Relaxed structures: PtCu2Al

In PtCu2Al, every Pt atom was replaced by Ni, Ru or Ir. Each began in the structure of PtCu2Al, and the atoms and the lattice relaxed within its symmetry.

PtCu2Al (F-43m), relaxed in LDA (GPAW):
{"group": "F-43m", "cell": {"a": 5.871}, "sites": [["Al", "4d", 0.25, 0.25, 0.75], ["Cu", "4a", 0, 0, 0], ["Cu", "4c", 0.25, 0.25, 0.25], ["Pt", "4b", 0, 0, 0.5]]}

PtCu2Al (F-43m), relaxed in vdW-DF3-opt1 (Quantum ESPRESSO):
{"group": "F-43m", "cell": {"a": 5.929}, "sites": [["Al", "4d", 0.25, 0.25, 0.75], ["Cu", "4a", 0, 0, 0], ["Cu", "4c", 0.25, 0.25, 0.25], ["Pt", "4b", 0, 0, 0.5]]}

PtCu2Al (F-43m), relaxed in r2SCAN+rVV10 (our DFT code):
{"group": "F-43m", "cell": {"a": 5.918}, "sites": [["Al", "4d", 0.25, 0.25, 0.75], ["Cu", "4a", 0, 0, 0], ["Cu", "4c", 0.25, 0.25, 0.25], ["Pt", "4b", 0, 0, 0.5]]}

PtCu2Al (F-43m), relaxed in HSE12s (our DFT code):
{"group": "F-43m", "cell": {"a": 5.965}, "sites": [["Al", "4d", 0.25, 0.25, 0.75], ["Cu", "4a", 0, 0, 0], ["Cu", "4c", 0.25, 0.25, 0.25], ["Pt", "4b", 0, 0, 0.5]]}

PtCu2Al (F-43m), relaxed in vdW-DF-C09 (SIESTA):
{"group": "F-43m", "cell": {"a": 5.931}, "sites": [["Al", "4d", 0.25, 0.25, 0.75], ["Cu", "4a", 0, 0, 0], ["Cu", "4c", 0.25, 0.25, 0.25], ["Pt", "4b", 0, 0, 0.5]]}

NiCu2Al (F-43m), relaxed in r2SCAN (our DFT code):
{"group": "F-43m", "cell": {"a": 5.713}, "sites": [["Al", "4d", 0.25, 0.25, 0.75], ["Cu", "4a", 0, 0, 0], ["Cu", "4c", 0.25, 0.25, 0.25], ["Ni", "4b", 0, 0, 0.5]]}

NiCu2Al (F-43m), relaxed in r2SCAN+rVV10 (our DFT code):
{"group": "F-43m", "cell": {"a": 5.696}, "sites": [["Al", "4d", 0.25, 0.25, 0.75], ["Cu", "4a", 0, 0, 0], ["Cu", "4c", 0.25, 0.25, 0.25], ["Ni", "4b", 0, 0, 0.5]]}

NiCu2Al (F-43m), relaxed in HSE06 (our DFT code):
{"group": "F-43m", "cell": {"a": 5.751}, "sites": [["Al", "4d", 0.25, 0.25, 0.75], ["Cu", "4a", 0, 0, 0], ["Cu", "4c", 0.25, 0.25, 0.25], ["Ni", "4b", 0, 0, 0.5]]}

NiCu2Al (F-43m), relaxed in HSE12s (our DFT code):
{"group": "F-43m", "cell": {"a": 5.753}, "sites": [["Al", "4d", 0.25, 0.25, 0.75], ["Cu", "4a", 0, 0, 0], ["Cu", "4c", 0.25, 0.25, 0.25], ["Ni", "4b", 0, 0, 0.5]]}

NiCu2Al (F-43m), relaxed in vdW-DF-C09 (SIESTA):
{"group": "F-43m", "cell": {"a": 5.707}, "sites": [["Al", "4d", 0.25, 0.25, 0.75], ["Cu", "4a", 0, 0, 0], ["Cu", "4c", 0.25, 0.25, 0.25], ["Ni", "4b", 0, 0, 0.5]]}

RuCu2Al (F-43m), relaxed in r2SCAN (our DFT code):
{"group": "F-43m", "cell": {"a": 5.856}, "sites": [["Al", "4d", 0.25, 0.25, 0.75], ["Cu", "4a", 0, 0, 0], ["Cu", "4c", 0.25, 0.25, 0.25], ["Ru", "4b", 0, 0, 0.5]]}

RuCu2Al (F-43m), relaxed in r2SCAN+rVV10 (our DFT code):
{"group": "F-43m", "cell": {"a": 5.839}, "sites": [["Al", "4d", 0.25, 0.25, 0.75], ["Cu", "4a", 0, 0, 0], ["Cu", "4c", 0.25, 0.25, 0.25], ["Ru", "4b", 0, 0, 0.5]]}

RuCu2Al (F-43m), relaxed in HSE06 (our DFT code):
{"group": "F-43m", "cell": {"a": 5.871}, "sites": [["Al", "4d", 0.25, 0.25, 0.75], ["Cu", "4a", 0, 0, 0], ["Cu", "4c", 0.25, 0.25, 0.25], ["Ru", "4b", 0, 0, 0.5]]}

RuCu2Al (F-43m), relaxed in HSE12s (our DFT code):
{"group": "F-43m", "cell": {"a": 5.866}, "sites": [["Al", "4d", 0.25, 0.25, 0.75], ["Cu", "4a", 0, 0, 0], ["Cu", "4c", 0.25, 0.25, 0.25], ["Ru", "4b", 0, 0, 0.5]]}

RuCu2Al (F-43m), relaxed in vdW-DF-C09 (SIESTA):
{"group": "F-43m", "cell": {"a": 5.857}, "sites": [["Al", "4d", 0.25, 0.25, 0.75], ["Cu", "4a", 0, 0, 0], ["Cu", "4c", 0.25, 0.25, 0.25], ["Ru", "4b", 0, 0, 0.5]]}

IrCu2Al (F-43m), unstable to distortion according to a learned potential, relaxed in LDA (GPAW):
{"group": "F-43m", "cell": {"a": 5.826}, "sites": [["Al", "4d", 0.25, 0.25, 0.75], ["Cu", "4a", 0, 0, 0], ["Cu", "4c", 0.25, 0.25, 0.25], ["Ir", "4b", 0, 0, 0.5]]}

IrCu2Al (F-43m), unstable to distortion according to a learned potential, relaxed in vdW-DF3-opt1 (Quantum ESPRESSO):
{"group": "F-43m", "cell": {"a": 5.884}, "sites": [["Al", "4d", 0.25, 0.25, 0.75], ["Cu", "4a", 0, 0, 0], ["Cu", "4c", 0.25, 0.25, 0.25], ["Ir", "4b", 0, 0, 0.5]]}

IrCu2Al (F-43m), unstable to distortion according to a learned potential, relaxed in r2SCAN+rVV10 (our DFT code):
{"group": "F-43m", "cell": {"a": 5.869}, "sites": [["Al", "4d", 0.25, 0.25, 0.75], ["Cu", "4a", 0, 0, 0], ["Cu", "4c", 0.25, 0.25, 0.25], ["Ir", "4b", 0, 0, 0.5]]}

IrCu2Al (F-43m), unstable to distortion according to a learned potential, relaxed in HSE12s (our DFT code):
{"group": "F-43m", "cell": {"a": 5.906}, "sites": [["Al", "4d", 0.25, 0.25, 0.75], ["Cu", "4a", 0, 0, 0], ["Cu", "4c", 0.25, 0.25, 0.25], ["Ir", "4b", 0, 0, 0.5]]}

IrCu2Al (F-43m), unstable to distortion according to a learned potential, relaxed in vdW-DF-C09 (SIESTA):
{"group": "F-43m", "cell": {"a": 5.884}, "sites": [["Al", "4d", 0.25, 0.25, 0.75], ["Cu", "4a", 0, 0, 0], ["Cu", "4c", 0.25, 0.25, 0.25], ["Ir", "4b", 0, 0, 0.5]]}

NiCu2Al (F-43m), held on the lattice of PtCu2Al, spin-polarized, relaxed in r2SCAN (our DFT code):
{"group": "F-43m", "cell": {"a": 5.937}, "sites": [["Al", "4d", 0.25, 0.25, 0.75], ["Cu", "4a", 0, 0, 0], ["Cu", "4c", 0.25, 0.25, 0.25], ["Ni", "4b", 0, 0, 0.5]]}

NiCu2Al (F-43m), held on the lattice of PtCu2Al, spin-polarized, relaxed in PBEsol (our DFT code):
{"group": "F-43m", "cell": {"a": 5.919}, "sites": [["Al", "4d", 0.25, 0.25, 0.75], ["Cu", "4a", 0, 0, 0], ["Cu", "4c", 0.25, 0.25, 0.25], ["Ni", "4b", 0, 0, 0.5]]}

NiCu2Al (F-43m), held on the lattice of PtCu2Al, spin-polarized, relaxed in r2SCAN+rVV10 (our DFT code):
{"group": "F-43m", "cell": {"a": 5.918}, "sites": [["Al", "4d", 0.25, 0.25, 0.75], ["Cu", "4a", 0, 0, 0], ["Cu", "4c", 0.25, 0.25, 0.25], ["Ni", "4b", 0, 0, 0.5]]}

NiCu2Al (F-43m), held on the lattice of PtCu2Al, spin-polarized, relaxed in vdW-DF-C09 (SIESTA):
{"group": "F-43m", "cell": {"a": 5.931}, "sites": [["Al", "4d", 0.25, 0.25, 0.75], ["Cu", "4a", 0, 0, 0], ["Cu", "4c", 0.25, 0.25, 0.25], ["Ni", "4b", 0, 0, 0.5]]}
